Mg2EuPd3In (Pmmn)

The starting structure is that of SrAu3In3 (Pmmn), with Sr replaced by Eu, the In on one of its sites replaced by Mg, and Au replaced by Pd.

VASP relaxed the atoms and the lattice in PBE+U, with PBE PAW potentials (Mg, Pd, In_d, Eu), a 520 eV cutoff, Gaussian smearing of 0.1 eV, U = 6 eV on Eu f and 6×4×3 k-points along the computed cell's own vectors. The spins are collinear and spin–orbit coupling is left out, so no moment has an orbital part. An atom's moment is the part within a sphere round it, so the atoms' moments needn't add up to the cell's. In a test, a search of spin orders like the one below ended with antiparallel spins for three in four known antiferromagnets, and with parallel ones for seven in eight ferromagnets.

Computing times, on virtual CPUs of a shared server
Method | k-points | Work | Runs | Total CPU time
PBE+U (VASP) | 6×4×3 | 1 cell of 14 atoms, relaxed | 7 | 65 h
A total includes any relaxation, mostly from another method's geometry, and further runs for band edges, spin states, other properties or references, whose cells and meshes can differ.

The PBE+U formation energy is against the pure elements, each relaxed by the same method, and has no fitted corrections. In a test on known compounds, such values lay typically 0.05 eV per atom from measured enthalpies, and over 0.18 in one case of ten. It doesn't show whether the crystal is stable against other compounds.

Net spin moment of the 14-atom cell: PBE+U gives 14.28 μB
Formation energy: PBE+U gives −0.564 eV/atom
Volume: PBE+U gives 21.32 Å³ per atom

In PBE+U the state given has parallel spins, and no gap or one of under 0.1 eV. Its spins started with sizes of 7 μB on Eu. The crystal was first relaxed from a start with parallel spins, and two other patterns of signs were then tried at that geometry. The first state is the one given. The nearest other had antiparallel spins that cancel, and lay within 1 meV per atom of Eu of it, above or below. So small a difference leaves the true order open. The relaxation kept the symmetry of the atoms and their starting spins. Any distortions of under 0.02 Å were then averaged out.

The crystal is orthorhombic, Pmmn (No. 59, origin choice 1), with a = 4.524 Å, b = 7.616 Å, c = 8.662 Å. These and the sites are of the conventional cell, and the computed one has 14 atoms.

Element | Site | Position | Spin moment in PBE+U (μB)
Mg | 4e | 0, 0.3081, 0.8872 | 0.00
Pd | 4e | 0, 0.2960, 0.5825 | 0.00
Pd | 2a | 0, 0, 0.0360 | 0.00
In | 2a | 0, 0, 0.3674 | 0.00
Eu | 2b | 0, 1/2, 0.2775 | 6.74